Crystal record: LiFe6Ga4 (R-3m)

The starting structure is that of LiFe6Ge4 (R-3m), with Ge replaced by Ga.

How was it computed?
We optimised the atoms and lattice with plane-wave PBEsol in GPAW, keeping the symmetry. We then ran r2SCAN (VASP) on the result. For comparison we relaxed it with the machine-learned potential MACE-MPA-0.

Computing times, on virtual CPUs of a shared server
Method | k-points | One run
PBEsol (GPAW) | 8×8×8 | 4.1 min on 8 CPUs
r2SCAN (VASP) | 8×8×8 | not given
MACE-MPA-0 | n/a | under 1 s on 1 CPU
One run is the wall time to compute the 11-atom cell from scratch, at fixed geometry with those k-points, plus any analysis of its bands, orbitals and charges, which differs between methods.

The density of states is a broadened average over interpolated bands, and can be 20% or more from the value at the Fermi level itself. The spins were started parallel, and another order may lie lower. The k-mesh alone can make changes of about 3% in the density of states, so its trend here is hardly resolved.

Where are the atoms?
The crystal is trigonal (R-3m). Its primitive cell in extended XYZ format, in Å:
11
Lattice="-2.4949 4.3213 0 -2.4949 -4.3213 0 2.4949 -1.4404 6.4633" pbc="T T T"
Li 0 0 0
Fe -2.495 0.046 2.079
Fe -1.207 -3.578 4.385
Fe -1.288 0.743 4.385
Fe 0 -1.487 4.385
Fe -1.207 -2.184 2.079
Fe -1.288 2.137 2.079
Ga -2.495 -1.44 4.075
Ga -2.495 -1.44 0.036
Ga 0 0 6.427
Ga 0 0 2.388

What is known of its stability?
At 0 K, MACE-MPA-0 finds no imaginary vibration in a supercell of 44 atoms.

What does the calculation predict?
Property | PBEsol | MACE-MPA-0 | r2SCAN
Formation energy (eV/atom) | −0.181 | −0.152 | n/a
Spin moment per atom (μB) | 1.03 | n/a | 1.20
Volume per atom (Å³) | 12.67 | 13.38 | n/a
Bulk modulus (GPa) | n/a | 112 | n/a
Density of states within 0.4 eV of E_F (states/eV per atom) | 0.58 | n/a | 0.50

It has no band gap in PBEsol, and the states at the Fermi level are mainly Fe d.